Computed properties of Ti3WGe3Si5 (P2)

The starting structure is that of TiSi2 (Fddd), with 3/8 of the Si replaced by Ge and 1/4 of the Ti replaced by W in one ordered arrangement.

How was it computed?
The geometry is from r2SCAN (VASP, 500 eV cutoff) under symmetry constraints. Values from PBE (VASP) and the machine-learned potential PET-OMAD-S follow a separate relaxation.

Computing times, on virtual CPUs of a shared server
Method | k-points | One run
r2SCAN (VASP) | 8×4×8 | not given
r2SCAN (GPAW) | 8×4×8 | 5.5 min on 8 CPUs
PBE (VASP) | 8×4×8 | not given
r2SCAN+rVV10 (VASP) | 8×4×8 | not given
PET-OMAD-S | n/a | under 1 s on 1 CPU
One run is the wall time to compute the 12-atom cell from scratch, at fixed geometry with those k-points, plus any analysis of its bands, orbitals and charges, which differs between methods.

The density of states is a broadened average over interpolated bands, and can be 20% or more from the value at the Fermi level itself.

Where are the atoms?
The crystal is monoclinic, P2 (No. 3), with a = 4.810 Å, b = 8.371 Å, c = 4.930 Å, β = 119.1°. Its sites are Si 1a (0, 0.836, 0), 1d (1/2, 0.410, 1/2), 1c (1/2, 0.354, 0), 1c (1/2, 0.662, 0), 1b (0, 0.910, 1/2); Ti 1a (0, 0.500, 0), 1d (1/2, 0.750, 1/2), 1c (1/2, 0.995, 0); Ge 1a (0, 0.158, 0), 1d (1/2, 0.082, 1/2), 1b (0, 0.589, 1/2); W 1b (0, 0.254, 1/2).

What is known of its stability?
At 0 K, PET-OMAD-S finds no imaginary vibration in a supercell of 48 atoms.

What does the calculation predict?
Property | Method and value
Formation energy (eV/atom) | r2SCAN gives −0.353, PBE gives −0.387, PET-OMAD-S gives −0.509
Volume per atom (Å³) | r2SCAN gives 14.45, PBE gives 14.70, PET-OMAD-S gives 14.25
Bulk modulus (GPa) | PET-OMAD-S gives 148
Density of states within 0.4 eV of E_F (states/eV per atom) | r2SCAN gives 0.30, PBE gives 0.34

It has no band gap in r2SCAN, and the states at the Fermi level are mainly Ti d and W d.